Relaxed structures: BaGa4O7

In BaGa4O7, one Ga atom in 16 (site 2 of 2) was replaced by Zn, Ge or Pb. All runs used one cell of 48 atoms, in which the atoms and the lattice relaxed.

BaGa4O7 (Pmn21), relaxed in r2SCANh:
{"group": "Pmn2_1", "cell": {"a": 13.1, "b": 5.233, "c": 4.978}, "sites": [["Ba", "2a", 0, 0.175, 0.9873], ["Ga", "4b", 0.1173, 0.678, 0.4802], ["Ga", "4b", 0.249, 0.1863, 0.4692], ["O", "2a", 0, 0.8223, 0.3652], ["O", "4b", 0.127, 0.7244, 0.8434], ["O", "4b", 0.1288, 0.3406, 0.3962], ["O", "4b", 0.2311, 0.8514, 0.339]]}

Zn substituting for Ga (site 2 of 2) in BaGa4O7 (Pmn21), 1 in 16, spin-polarized, relaxed in r2SCAN:
48
Lattice="0.0159 5.2505 4.9992 -0.0162 -5.2277 4.9753 13.0858 0.0405 -0.0001" pbc="T T T"
O 9.578 -0.757 0.795
O 3.493 -0.727 0.793
Ga 3.251 -0.975 2.641
Ga 9.837 -0.974 2.642
Ba 6.559 0.891 2.621
Ga 1.523 1.69 2.606
Ga 11.542 1.718 2.598
O 1.64 -1.756 2.933
O 11.432 -1.772 2.959
O 13.079 0.896 3.101
O 4.875 -1.491 3.249
O 8.216 -1.455 3.275
O 3.029 0.79 3.276
O 10.058 0.785 3.295
Ba 0.016 -0.978 5.009
Ga 3.279 -4.178 5.134
Ga 9.772 -4.217 5.131
Ga 4.999 -1.658 5.088
Ga 8.066 -1.657 5.097
Ga 3.28 0.991 5.13
Ga 9.82 0.989 5.145
Ga 5.006 3.641 5.086
Ga 8.095 3.583 5.092
Ba 13.077 4.379 5.168
O 4.857 1.848 5.4
O 8.194 -3.425 5.531
O 8.247 1.809 5.496
O 4.874 -3.417 5.565
O 6.534 -0.829 5.594
O 3.492 -0.765 5.725
O 6.562 4.291 5.745
O 11.397 -3.718 5.752
O 1.656 -3.643 5.758
O 9.578 -0.768 5.793
O 11.461 1.428 5.766
O 1.647 1.466 5.753
Ba 6.477 1.058 7.502
Zn 3.217 -0.971 7.64
Ga 9.815 -0.936 7.646
Ga 1.561 1.696 7.576
Ga 11.58 1.694 7.577
O 11.383 -1.755 8.046
O 1.638 -1.798 8.152
O 0.036 0.923 8.187
O 8.171 -1.38 8.259
O 4.971 -1.225 8.252
O 10.065 0.824 8.286
O 3.089 0.901 8.294

Zn substituting for Ga (site 2 of 2) in BaGa4O7 (Pmn21), 1 in 16, spin-polarized, relaxed in PBEsol:
48
Lattice="0.029 5.2418 4.9877 -0.0222 -5.2094 4.9537 13.09 0.0641 0.0092" pbc="T T T"
O 9.592 -0.755 0.795
O 3.476 -0.736 0.777
Ga 3.251 -0.965 2.634
Ba 6.549 0.858 2.615
Ga 1.529 1.714 2.594
Ga 11.558 1.744 2.602
Ga 9.846 -0.948 2.651
O 1.624 -1.728 2.925
O 11.459 -1.728 2.963
O 0.008 0.851 3.096
O 4.889 -1.47 3.232
O 8.207 -1.413 3.267
O 3.05 0.814 3.252
O 10.057 0.822 3.289
Ba 0.03 -0.943 4.971
Ga 3.278 -4.156 5.113
Ga 9.769 -4.183 5.131
Ga 4.998 -1.651 5.078
Ga 8.065 -1.638 5.093
Ga 3.287 0.997 5.117
Ga 9.827 1.006 5.147
Ga 5.019 3.634 5.058
Ga 8.103 3.589 5.093
Ba 13.104 4.43 5.146
O 4.878 1.835 5.395
O 8.178 -3.409 5.545
O 8.24 1.81 5.502
O 4.888 -3.416 5.556
O 6.528 -0.797 5.577
O 11.414 -3.699 5.731
O 1.638 -3.622 5.716
O 3.467 -0.775 5.697
O 11.488 1.423 5.749
O 1.637 1.472 5.719
O 9.595 -0.764 5.779
O 6.564 4.293 5.759
Ba 6.463 1.027 7.467
Ga 1.572 1.71 7.55
Zn 3.227 -0.963 7.632
Ga 9.824 -0.903 7.642
Ga 11.597 1.723 7.56
O 11.405 -1.708 8.048
O 1.62 -1.756 8.129
O 8.16 -1.317 8.238
O 4.995 -1.2 8.209
O 0.051 0.925 8.173
O 3.12 0.933 8.251
O 10.066 0.872 8.264

Zn substituting for Ga (site 2 of 2) in BaGa4O7 (Pmn21), 1 in 16, spin-polarized, relaxed in HSE06:
48
Lattice="0.0092 5.3363 5.0747 -0.0381 -5.3145 5.052 13.2388 0.0597 -0.0377" pbc="T T T"
O 9.611 -0.73 0.844
O 3.599 -0.717 0.855
Ba 6.691 0.761 2.503
Ga 1.499 1.743 2.61
Ga 11.658 1.748 2.617
Ga 9.942 -0.965 2.676
Ga 3.28 -0.928 2.706
O 1.726 -1.79 3.033
O 11.49 -1.82 3.023
O 13.215 1 3.169
O 4.921 -1.45 3.286
O 8.315 -1.414 3.347
O 2.996 0.82 3.332
O 10.207 0.773 3.361
Ba 0.043 -0.894 5.006
Ba 0.067 4.475 5.002
Ga 5.027 -1.698 5.112
Ga 8.21 3.649 5.122
Ga 3.29 -4.269 5.227
Ga 9.884 -4.31 5.196
Ga 8.153 -1.702 5.153
Ga 3.315 1.011 5.167
Ga 9.931 0.982 5.198
Ga 5.045 3.678 5.257
O 4.908 1.885 5.387
O 8.38 1.873 5.512
O 8.318 -3.469 5.574
O 4.85 -3.435 5.664
O 6.587 -0.957 5.703
O 3.586 -0.725 5.765
O 6.647 4.268 5.817
O 1.645 -3.871 5.862
O 11.488 -3.839 5.867
O 9.581 -0.731 5.911
O 11.547 1.38 5.885
O 1.735 1.486 5.897
Ba 6.647 1.025 7.398
Zn 3.072 -0.922 7.628
Ga 9.901 -0.913 7.747
Ga 1.605 1.766 7.701
Ga 11.694 1.754 7.669
O 1.51 -1.819 8.101
O 11.403 -1.823 8.162
O 0.042 1.049 8.295
O 8.244 -1.274 8.399
O 10.233 0.814 8.437
O 4.889 -1.085 8.474
O 3.085 0.881 8.467

Ge substituting for Ga (site 2 of 2) in BaGa4O7 (Pmn21), 1 in 16, relaxed in r2SCAN:
48
Lattice="-0.0362 5.2592 5.0009 0.0279 -5.2674 5.0096 13.1591 -0.0796 -0.011" pbc="T T T"
O 3.547 -0.819 0.838
O 9.636 -0.828 0.77
Ga 9.88 -1.049 2.624
Ba 6.636 0.832 2.556
Ga 1.54 1.645 2.596
Ga 11.588 1.652 2.571
Ga 3.274 -1.024 2.691
O 11.48 -1.844 2.962
O 1.694 -1.838 3.064
O 13.125 0.873 3.147
O 4.921 -1.461 3.316
O 8.252 -1.54 3.26
O 3.02 0.742 3.335
O 10.096 0.719 3.27
Ba 13.081 -0.978 5.027
Ga 8.11 3.515 5.049
Ga 9.867 -4.325 5.134
Ga 5.078 -1.738 5.121
Ga 8.14 -1.748 5.089
Ga 9.857 0.931 5.122
Ba 13.008 4.315 5.107
Ga 3.342 -4.32 5.212
Ga 3.29 0.966 5.177
Ga 5.004 3.526 5.155
O 4.927 -3.509 5.55
O 8.277 -3.528 5.494
O 4.886 1.749 5.543
O 8.271 1.742 5.478
O 6.572 4.278 5.646
O 6.614 -0.96 5.686
O 1.689 -3.861 5.793
O 11.502 -3.848 5.759
O 9.648 -0.837 5.775
O 1.644 1.365 5.81
O 11.488 1.407 5.751
O 3.566 -0.813 5.902
Ba 6.706 0.942 7.542
Ga 9.883 -1.041 7.632
Ga 11.585 1.63 7.574
Ga 1.49 1.662 7.613
Ge 3.28 -0.987 7.682
O 1.773 -1.818 8.036
O 11.464 -1.846 8.017
O 8.242 -1.512 8.244
O 13.104 0.831 8.176
O 4.831 -1.479 8.317
O 3.011 0.69 8.325
O 10.075 0.732 8.277

Ge substituting for Ga (site 2 of 2) in BaGa4O7 (Pmn21), 1 in 16, relaxed in PBEsol:
48
Lattice="-0.0446 5.254 4.9867 0.031 -5.2647 4.9981 13.1593 -0.094 -0.0178" pbc="T T T"
O 9.653 -0.85 0.749
O 3.536 -0.843 0.83
Ba 6.636 0.774 2.528
Ga 9.882 -1.059 2.613
Ga 1.535 1.648 2.593
Ga 11.584 1.653 2.559
Ga 3.271 -1.028 2.693
O 11.497 -1.836 2.95
O 1.679 -1.829 3.072
O 13.117 0.845 3.127
O 8.24 -1.547 3.233
O 10.076 0.724 3.243
O 4.933 -1.451 3.303
O 3.031 0.752 3.322
Ba 13.075 -0.947 4.987
Ga 8.103 3.496 5.023
Ga 9.863 -4.328 5.119
Ga 5.08 -1.755 5.111
Ga 8.138 -1.766 5.068
Ga 9.852 0.918 5.105
Ga 4.999 3.503 5.143
Ba 12.987 4.365 5.084
Ga 3.35 -4.327 5.211
Ga 3.29 0.952 5.175
O 8.259 -3.551 5.486
O 8.254 1.718 5.461
O 4.944 -3.527 5.559
O 4.894 1.723 5.554
O 6.568 4.265 5.636
O 11.513 -3.856 5.729
O 6.618 -0.958 5.669
O 9.662 -0.864 5.743
O 11.5 1.378 5.717
O 1.68 -3.883 5.774
O 1.625 1.329 5.791
O 3.551 -0.842 5.879
Ba 6.718 0.897 7.489
Ga 11.582 1.627 7.543
Ga 9.884 -1.048 7.611
Ga 1.484 1.662 7.595
Ge 3.273 -0.995 7.674
O 1.748 -1.81 8.038
O 11.475 -1.841 8.011
O 8.224 -1.502 8.204
O 10.054 0.741 8.238
O 13.094 0.815 8.159
O 4.844 -1.484 8.29
O 3.021 0.703 8.301

Ge substituting for Ga (site 2 of 2) in BaGa4O7 (Pmn21), 1 in 16, relaxed in HSE06:
48
Lattice="-0.0347 5.327 5.0657 0.0161 -5.3439 5.0835 13.319 -0.0631 -0.0246" pbc="T T T"
O 9.675 -0.797 0.819
O 3.653 -0.809 0.888
Ba 6.693 0.722 2.446
Ga 1.575 1.685 2.612
Ga 11.719 1.711 2.593
Ga 3.31 -1.015 2.729
Ga 10 -1.019 2.657
O 11.575 -1.863 2.987
O 1.755 -1.879 3.09
O 13.293 1.018 3.187
O 8.381 -1.476 3.336
O 4.947 -1.405 3.405
O 2.983 0.722 3.421
O 10.29 0.719 3.351
Ba 13.263 -0.836 4.957
Ba 13.164 4.535 5.037
Ga 8.239 -1.78 5.142
Ga 8.216 3.563 5.096
Ga 9.972 -4.4 5.208
Ga 5.117 -1.789 5.183
Ga 3.323 0.94 5.249
Ga 9.974 0.927 5.186
Ga 5.04 3.545 5.203
Ga 3.374 -4.414 5.283
O 8.415 1.795 5.52
O 4.931 -3.55 5.625
O 8.413 -3.549 5.563
O 4.889 1.776 5.609
O 6.638 4.22 5.721
O 6.682 -1.062 5.753
O 1.721 -4.008 5.907
O 11.603 -3.978 5.881
O 9.679 -0.805 5.894
O 1.688 1.302 5.93
O 11.594 1.355 5.866
O 3.661 -0.807 6.021
Ba 6.786 0.854 7.465
Ga 9.992 -1.007 7.734
Ga 1.524 1.695 7.708
Ga 11.715 1.686 7.663
Ge 3.315 -0.985 7.784
O 1.835 -1.86 8.109
O 11.539 -1.872 8.114
O 13.266 0.953 8.274
O 8.356 -1.419 8.396
O 10.266 0.734 8.43
O 4.843 -1.476 8.46
O 2.992 0.664 8.467

Pb substituting for Ga (site 2 of 2) in BaGa4O7 (Pmn21), 1 in 16, spin-polarized, relaxed in r2SCAN:
48
Lattice="0.0152 5.2155 5.0147 -0.026 -5.2203 5.02 13.3548 0.0517 -0.014" pbc="T T T"
O 3.651 -0.727 0.793
O 9.799 -0.73 0.801
Ga 3.318 -0.922 2.644
Ba 6.783 0.98 2.644
Ga 1.39 1.572 2.59
Ga 11.735 1.703 2.627
Ga 10.03 -0.967 2.65
O 11.624 -1.753 2.969
O 1.737 -1.735 2.989
O 13.234 0.781 3.085
O 4.974 -1.434 3.188
O 8.421 -1.468 3.297
O 3.001 0.847 3.284
O 10.232 0.789 3.31
Ga 5.133 -1.64 4.998
Ba 13.341 -1.04 5.024
Ga 8.244 -1.658 5.11
Ga 3.337 1.045 5.14
Ga 8.297 3.604 5.116
Ba 13.257 4.417 5.111
Ga 3.32 -4.187 5.179
Ga 9.983 -4.184 5.171
Ga 10.027 0.977 5.164
Ga 5.248 3.636 5.233
O 4.949 1.838 5.438
O 8.447 1.812 5.47
O 8.384 -3.42 5.57
O 4.874 -3.342 5.633
O 6.675 -0.868 5.569
O 3.625 -0.727 5.636
O 1.65 -3.821 5.801
O 11.594 -3.657 5.813
O 11.676 1.364 5.795
O 1.703 1.46 5.796
O 9.722 -0.755 5.854
O 6.803 4.241 5.92
Ba 6.716 1.027 7.459
Ga 1.587 1.693 7.612
Ga 11.811 1.688 7.592
Pb 3.346 -1.308 7.739
Ga 9.997 -0.928 7.701
O 1.196 -1.84 7.938
O 11.529 -1.777 8.152
O 8.345 -1.316 8.333
O 10.309 0.82 8.347
O 0.026 1.025 8.267
O 5.396 -1.207 8.448
O 3.08 0.827 8.356

Pb substituting for Ga (site 2 of 2) in BaGa4O7 (Pmn21), 1 in 16, spin-polarized, relaxed in PBEsol:
48
Lattice="0.0176 5.1994 5.0005 -0.033 -5.2079 5.0096 13.3521 0.0635 -0.0201" pbc="T T T"
O 3.633 -0.741 0.775
O 9.807 -0.731 0.786
Ga 3.32 -0.911 2.641
Ga 10.022 -0.949 2.646
Ba 6.769 0.966 2.599
Ga 1.389 1.581 2.59
Ga 11.74 1.717 2.622
O 1.725 -1.707 2.984
O 11.628 -1.723 2.966
O 13.235 0.772 3.068
O 4.996 -1.402 3.163
O 8.391 -1.423 3.275
O 10.215 0.82 3.292
O 3.025 0.877 3.264
Ga 5.131 -1.643 4.977
Ba -0.014 -1.08 4.994
Ga 8.233 -1.648 5.09
Ga 3.334 1.04 5.137
Ga 8.292 3.595 5.098
Ba 13.262 4.472 5.082
Ga 3.314 -4.171 5.174
Ga 9.973 -4.16 5.162
Ga 10.022 0.981 5.157
Ga 5.245 3.602 5.219
O 4.956 1.805 5.481
O 8.431 1.802 5.48
O 8.357 -3.417 5.554
O 4.887 -3.347 5.626
O 6.664 -0.859 5.573
O 3.591 -0.758 5.592
O 1.631 -3.808 5.781
O 11.598 -3.639 5.79
O 9.729 -0.767 5.83
O 11.693 1.335 5.768
O 1.68 1.43 5.773
O 6.795 4.257 5.888
Ba 6.716 0.963 7.433
Ga 1.587 1.697 7.59
Ga 11.81 1.698 7.564
Pb 3.332 -1.299 7.714
Ga 9.997 -0.92 7.686
O 1.188 -1.821 7.95
O 11.543 -1.748 8.153
O 8.328 -1.299 8.299
O 3.1 0.846 8.324
O 10.292 0.844 8.313
O 0.028 1.04 8.276
O 5.391 -1.27 8.41

Pb substituting for Ga (site 2 of 2) in BaGa4O7 (Pmn21), 1 in 16, spin-polarized, relaxed in r2SCANh:
48
Lattice="0.0142 5.2139 5.0089 -0.0238 -5.2153 5.0107 13.3442 0.0474 -0.0124" pbc="T T T"
O 3.656 -0.723 0.799
O 9.783 -0.73 0.805
Ga 10.026 -0.969 2.646
Ga 3.313 -0.919 2.64
Ba 6.778 0.954 2.639
Ga 1.391 1.574 2.584
Ga 11.725 1.699 2.624
O 11.612 -1.759 2.962
O 1.745 -1.742 2.991
O 13.225 0.792 3.087
O 4.961 -1.43 3.192
O 8.426 -1.471 3.299
O 2.987 0.837 3.285
O 10.233 0.778 3.309
Ga 5.128 -1.639 4.995
Ba 13.333 -1.029 5.01
Ga 8.24 -1.661 5.105
Ga 3.336 1.044 5.13
Ga 8.291 3.598 5.111
Ba 13.245 4.419 5.09
Ga 3.318 -4.189 5.169
Ga 9.977 -4.187 5.162
Ga 10.019 0.969 5.155
Ga 5.242 3.64 5.223
O 4.941 1.847 5.411
O 8.449 1.811 5.455
O 8.388 -3.417 5.566
O 4.861 -3.335 5.624
O 6.673 -0.875 5.554
O 3.64 -0.714 5.646
O 1.655 -3.828 5.795
O 11.581 -3.664 5.808
O 11.659 1.357 5.793
O 1.713 1.465 5.793
O 9.705 -0.751 5.851
O 6.797 4.221 5.917
Ba 6.713 1.027 7.432
Ga 1.586 1.693 7.603
Ga 11.801 1.687 7.582
Pb 3.346 -1.303 7.731
Ga 9.989 -0.924 7.69
O 1.206 -1.834 7.912
O 11.511 -1.783 8.137
O 0.024 1.029 8.245
O 8.344 -1.306 8.327
O 3.063 0.817 8.349
O 10.311 0.814 8.341
O 5.38 -1.167 8.441

Pb substituting for Ga (site 2 of 2) in BaGa4O7 (Pmn21), 1 in 16, spin-polarized, relaxed in HSE06:
48
Lattice="0.0186 5.3005 5.0922 -0.0273 -5.2863 5.0777 13.4836 0.0577 -0.0111" pbc="T T T"
O 3.737 -0.71 0.846
O 9.831 -0.721 0.862
Ba 6.831 0.815 2.573
Ga 1.416 1.624 2.609
Ga 3.353 -0.888 2.684
Ga 10.13 -0.949 2.698
Ga 11.841 1.74 2.663
O 11.696 -1.787 3.012
O 1.814 -1.766 3.056
O 13.375 0.892 3.159
O 5.008 -1.342 3.276
O 8.522 -1.399 3.386
O 10.394 0.779 3.403
O 2.982 0.855 3.362
Ba -0.004 -0.991 4.989
Ba 13.395 4.625 5.029
Ga 5.163 -1.664 5.066
Ga 3.342 -4.265 5.243
Ga 10.079 -4.268 5.244
Ga 8.334 -1.695 5.18
Ga 10.124 0.968 5.245
Ga 3.377 1.064 5.203
Ga 8.392 3.643 5.193
Ga 5.282 3.688 5.283
O 4.972 1.898 5.482
O 8.576 1.858 5.547
O 8.506 -3.452 5.632
O 4.864 -3.362 5.675
O 6.738 -0.964 5.653
O 3.728 -0.678 5.767
O 1.674 -3.949 5.902
O 11.685 -3.779 5.925
O 11.76 1.321 5.924
O 1.767 1.478 5.91
O 9.75 -0.732 5.981
O 6.861 4.213 5.989
Ba 6.791 0.924 7.434
Ga 1.624 1.765 7.709
Ga 11.916 1.75 7.689
Pb 3.371 -1.266 7.834
Ga 10.099 -0.902 7.816
O 1.247 -1.845 7.988
O 11.607 -1.809 8.24
O 0.034 1.143 8.35
O 8.455 -1.234 8.497
O 3.036 0.818 8.512
O 10.488 0.813 8.513
O 5.379 -1.099 8.59
